Ba4O3F2 (C2/m)

Ba4O3F2 was modelled from Ca4O3F2 (C2/m) by replacing Ca by Ba.

How was it computed?
The geometry is from r2SCAN (our DFT code, 500 eV cutoff) under symmetry constraints. Single-point runs followed with the hybrid HSE06 (our DFT code).

Computing times, on virtual CPUs of a shared AMD EPYC server
Method | k-points | One run
r2SCAN (our DFT code) | 7×7×7 | 2.4 min on 1 CPU
r2SCAN+D4 (our DFT code) | 7×7×7 | 63 s on 1 CPU
HLE17 (VASP) | 7×7×7 | not given
HSE06 (our DFT code) | 4×4×4 | 44 s on 2 CPUs
DD-RSH-CAM (VASP) | 4×4×4 | not given
One run is the wall time to compute the 9-atom cell from scratch, at fixed geometry with those k-points, plus any analysis of its bands, orbitals and charges, which differs between methods. One run of DD-RSH-CAM (VASP) leaves out the run for its permittivity.

For the thermal conductivity, force constants were fitted to randomly displaced supercells, with k-meshes of their own, for the phonons' Boltzmann equation with three-phonon, four-phonon and isotope scattering. The crystal is perfect, ordered and at its 0 K volume, and conduction and scattering by electrons are left out. With r2SCAN or PBEsol, half of about 90 measured crystals came within a fifth and nine in ten within a factor of 2, not counting the softest and most anharmonic, for which no value is given. Heat that tunnels between modes is added, by Wigner's formula. Where vibrations are sensitive to thermal motion, as here, PBEsol has typically come out a sixth too low. A learned potential lacks long-range dipole forces, and is typically 10 to 25% from DFT.

What does the calculation predict?
Band gap (eV): r2SCAN gives 3.28, HSE06 gives 4.20
Formation energy (eV/atom): r2SCAN gives −3.175
Volume per atom (Å³): r2SCAN gives 23.45
Mean lattice thermal conductivity at 300 K (W/(m K)): r2SCAN gives 1.58

In r2SCAN the gap is indirect; the valence edge is mainly O p. The hybrid DD-RSH-CAM in the program VASP disagrees on the band gap, giving 6.11 eV.

What is known of its stability?
At 0 K, r2SCAN finds no imaginary vibration at the zone centre.

Where are the atoms?
The crystal is monoclinic (C2/m). Its primitive cell in POSCAR format:
Ba4O3F2
1.0
0 -3.8833 0
-6.5746 1.9417 0.0206
-1.0633 1.9417 -8.2625
O F Ba
3 2 4
Direct
0 0 0
0.7904 0.4063 0.1746
0.2096 0.5937 0.8254
0.6373 0.8925 0.3822
0.3627 0.1075 0.6178
0.7673 0.8291 0.7056
0.2327 0.1709 0.2944
0.5892 0.2902 0.8883
0.4108 0.7098 0.1117